Crystal record: TaFeSi (Pnma)

The starting structure is Materials Project mp-1101943.

VASP relaxed the atoms and the lattice in PBE, with PBE PAW potentials (Si, Fe_pv, Ta_pv), a 520 eV cutoff, Gaussian smearing of 0.1 eV and 4×7×4 k-points along the computed cell's own vectors. The spins are collinear and spin–orbit coupling is left out, so no moment has an orbital part. An atom's moment is the part within a sphere round it, so the atoms' moments needn't add up to the cell's.

Computing times, on virtual CPUs of a shared Intel Xeon server
Method | k-points | Work | Runs | Total CPU time
PBE (VASP) | 4×7×4 | 1 cell of 12 atoms, relaxed | 6 | 2.6 h
A total includes any relaxation, mostly from another method's geometry, and further runs for band edges, spin states, other properties or references, whose cells and meshes can differ.

The PBE formation energy is against the pure elements, each relaxed by the same method, and has no fitted corrections. In a test on known compounds, such values lay typically 0.05 eV per atom from measured enthalpies, and over 0.18 in one case of ten. It doesn't show whether the crystal is stable against other compounds.

The crystal is orthorhombic, Pnma (No. 62), with a = 6.182 Å, b = 3.741 Å, c = 6.964 Å. These and the sites are of the conventional cell, and the computed one has 12 atoms.

Element | Site | Position | Spin moment in PBE (μB)
Si | 4c | 0.2211, 3/4, 0.1135 | 0.00
Fe | 4c | 0.1482, 1/4, 0.9340 | 0.00
Ta | 4c | 0.0137, 1/4, 0.3116 | 0.00

Net spin moment of the 12-atom cell: PBE gives 0.00 μB
Formation energy: PBE gives −0.617 eV/atom
Volume: PBE gives 13.42 Å³ per atom

In PBE the state given has no atom with a moment of 0.1 μB or more, and no gap or one of under 0.1 eV. Its spins started with sizes of 3 μB on Fe. The crystal was first relaxed from a start with parallel spins, and two other patterns of signs were then tried at that geometry. Both ended with much the same moments as the first. An order that wasn't tried may lie lower. The relaxation kept the symmetry of the atoms and their starting spins. Any distortions of under 0.02 Å were then averaged out.

The measured lattice constant b is 3.712 Å (quoted by Stein et al., 2019), while PBE gives 3.741 Å. The measured lattice constant a is 6.158 Å (quoted by Stein et al., 2019), while PBE gives 6.182 Å. The measured lattice constant c is 7.086 Å (quoted by Stein et al., 2019), while PBE gives 6.964 Å.